Computed properties of Ni2Sn3 (R-3c)

The starting structure is a calculated one from the Open Quantum Materials Database.

How was it computed?
We optimised the atoms and lattice with plane-wave PBEsol in our DFT code, keeping the symmetry. We then ran the hybrid HSE06 (our DFT code) on the result. For comparison we relaxed it with the machine-learned potential MACE-MPA-0.

Computing times, on virtual CPUs of a shared AMD EPYC server
Method | k-points | One run
PBEsol (our DFT code) | 6×6×6 | 38 s on 1 CPU
r2SCAN (our DFT code) | 6×6×6 | 32 s on 1 CPU
HSE06 (our DFT code) | 6×6×6 | 57 s on 8 CPUs
HSEsol (our DFT code) | 6×6×6 | 58 s on 8 CPUs
MACE-MPA-0 | n/a | under 1 s on 1 CPU
One run is the wall time to compute the 10-atom cell from scratch, at fixed geometry with those k-points, plus any analysis of its bands, orbitals and charges, which differs between methods.

The properties listed below are for a state with no moment on Ni. HSE06 tends to make a metal's bands too wide and its moments too large, so a GGA is often nearer to measurement. The density of states is a broadened average over interpolated bands, and can be 20% or more from the value at the Fermi level itself.

What does the calculation predict?
Formation energy (eV/atom): PBEsol gives −0.225, MACE-MPA-0 gives −0.169
Volume per atom (Å³): PBEsol gives 19.15, MACE-MPA-0 gives 20.19
Density of states at E_F (states/eV per atom): PBEsol gives 0.48, HSE06 gives 0.35
Highest phonon at Γ (cm⁻¹): PBEsol gives 244, MACE-MPA-0 gives 221

It has no band gap in PBEsol, and the states at the Fermi level are mainly Sn p and Ni d. It has none in HSE06 or HSEsol either.

What is known of its stability?
At 0 K, PBEsol finds it unstable against strain, though local-orbital LDA in the program CP2K finds no imaginary vibration at the zone centre.

Where are the atoms?
The crystal is trigonal (R-3c). Its primitive cell in fractional coordinates:
a, b, c = 6.573, 6.573, 6.573 Å; α, β, γ = 57.98°, 57.98°, 57.98°
Ni 0.6722 0.6722 0.6722
Ni 0.3278 0.3278 0.3278
Ni 0.8278 0.8278 0.8278
Ni 0.1722 0.1722 0.1722
Sn 0.1014 0.3986 0.75
Sn 0.8986 0.6014 0.25
Sn 0.75 0.1014 0.3986
Sn 0.25 0.8986 0.6014
Sn 0.3986 0.75 0.1014
Sn 0.6014 0.25 0.8986